Relaxed structures: Ge2Ga2O5

In Ge2Ga2O5, every Ga atom was replaced by Al, Sc, Y or In. Each began in the structure of Ge2Ga2O5, and the atoms and the lattice relaxed within its symmetry.

Ge2Ga2O5 (P-3m1), unstable to distortion according to a learned potential, relaxed in r2SCAN+rVV10 (our DFT code):
{"group": "P-3m1", "cell": {"a": 3.064, "c": 12.757}, "sites": [["Ga", "2c", 0, 0, 0.3427], ["Ge", "2d", "1/3", "2/3", 0.8829], ["O", "1a", 0, 0, 0], ["O", "2d", "1/3", "2/3", 0.2364], ["O", "2d", "1/3", "2/3", 0.6036]]}

Ge2Ga2O5 (P-3m1), unstable to distortion according to a learned potential, relaxed in LDA (VASP):
{"group": "P-3m1", "cell": {"a": 3.05, "c": 12.66}, "sites": [["Ga", "2c", 0, 0, 0.3415], ["Ge", "2d", "1/3", "2/3", 0.8834], ["O", "1a", 0, 0, 0], ["O", "2d", "1/3", "2/3", 0.2351], ["O", "2d", "1/3", "2/3", 0.6045]]}

Ge2Al2O5 (P-3m1), unstable to distortion according to a learned potential, relaxed in r2SCAN+rVV10 (our DFT code):
{"group": "P-3m1", "cell": {"a": 2.954, "c": 12.96}, "sites": [["Al", "2c", 0, 0, 0.3427], ["Ge", "2d", "1/3", "2/3", 0.8815], ["O", "1a", 0, 0, 0], ["O", "2d", "1/3", "2/3", 0.2425], ["O", "2d", "1/3", "2/3", 0.6078]]}

Ge2Al2O5 (P-3m1), unstable to distortion according to a learned potential, relaxed in LDA (VASP):
{"group": "P-3m1", "cell": {"a": 2.94, "c": 12.862}, "sites": [["Al", "2c", 0, 0, 0.3419], ["Ge", "2d", "1/3", "2/3", 0.8818], ["O", "1a", 0, 0, 0], ["O", "2d", "1/3", "2/3", 0.2422], ["O", "2d", "1/3", "2/3", 0.608]]}

Ge2Sc2O5 (P-3m1), unstable to distortion according to a learned potential, relaxed in r2SCAN+rVV10 (our DFT code):
{"group": "P-3m1", "cell": {"a": 3.239, "c": 12.719}, "sites": [["Ge", "2d", "1/3", "2/3", 0.8883], ["O", "1a", 0, 0, 0], ["O", "2d", "1/3", "2/3", 0.2257], ["O", "2d", "1/3", "2/3", 0.6087], ["Sc", "2c", 0, 0, 0.3349]]}

Ge2Sc2O5 (P-3m1), unstable to distortion according to a learned potential, relaxed in LDA (VASP):
{"group": "P-3m1", "cell": {"a": 3.206, "c": 12.615}, "sites": [["Ge", "2d", "1/3", "2/3", 0.8885], ["O", "1a", 0, 0, 0], ["O", "2d", "1/3", "2/3", 0.2252], ["O", "2d", "1/3", "2/3", 0.6093], ["Sc", "2c", 0, 0, 0.3339]]}

Ge2Y2O5 (P-3m1), unstable to distortion according to a learned potential, relaxed in r2SCAN+rVV10 (our DFT code):
{"group": "P-3m1", "cell": {"a": 3.463, "c": 12.588}, "sites": [["Ge", "2d", "1/3", "2/3", 0.8956], ["O", "1a", 0, 0, 0], ["O", "2d", "1/3", "2/3", 0.2125], ["O", "2d", "1/3", "2/3", 0.6102], ["Y", "2c", 0, 0, 0.3295]]}

Ge2Y2O5 (P-3m1), unstable to distortion according to a learned potential, relaxed in LDA (VASP):
{"group": "P-3m1", "cell": {"a": 3.425, "c": 12.474}, "sites": [["Ge", "2d", "1/3", "2/3", 0.896], ["O", "1a", 0, 0, 0], ["O", "2d", "1/3", "2/3", 0.2119], ["O", "2d", "1/3", "2/3", 0.6116], ["Y", "2c", 0, 0, 0.3279]]}

Ge2In2O5 (P-3m1), unstable to distortion according to a learned potential, relaxed in r2SCAN+rVV10 (our DFT code):
{"group": "P-3m1", "cell": {"a": 3.33, "c": 12.438}, "sites": [["Ge", "2d", "1/3", "2/3", 0.8891], ["In", "2c", 0, 0, 0.3388], ["O", "1a", 0, 0, 0], ["O", "2d", "1/3", "2/3", 0.2222], ["O", "2d", "1/3", "2/3", 0.5996]]}

Ge2In2O5 (P-3m1), unstable to distortion according to a learned potential, relaxed in LDA (VASP):
{"group": "P-3m1", "cell": {"a": 3.31, "c": 12.296}, "sites": [["Ge", "2d", "1/3", "2/3", 0.8896], ["In", "2c", 0, 0, 0.338], ["O", "1a", 0, 0, 0], ["O", "2d", "1/3", "2/3", 0.2205], ["O", "2d", "1/3", "2/3", 0.5996]]}

Ge2Al2O5 (P-3m1), held on the lattice of Ge2Ga2O5, relaxed in r2SCAN+rVV10 (our DFT code):
{"group": "P-3m1", "cell": {"a": 3.064, "c": 12.754}, "sites": [["Al", "2c", 0, 0, 0.3406], ["Ge", "2d", "1/3", "2/3", 0.8828], ["O", "1a", 0, 0, 0], ["O", "2d", "1/3", "2/3", 0.2389], ["O", "2d", "1/3", "2/3", 0.6124]]}

Ge2Al2O5 (P-3m1), held on the lattice of Ge2Ga2O5, relaxed in LDA (VASP):
{"group": "P-3m1", "cell": {"a": 3.049, "c": 12.661}, "sites": [["Al", "2c", 0, 0, 0.3391], ["Ge", "2d", "1/3", "2/3", 0.8832], ["O", "1a", 0, 0, 0], ["O", "2d", "1/3", "2/3", 0.2377], ["O", "2d", "1/3", "2/3", 0.6137]]}
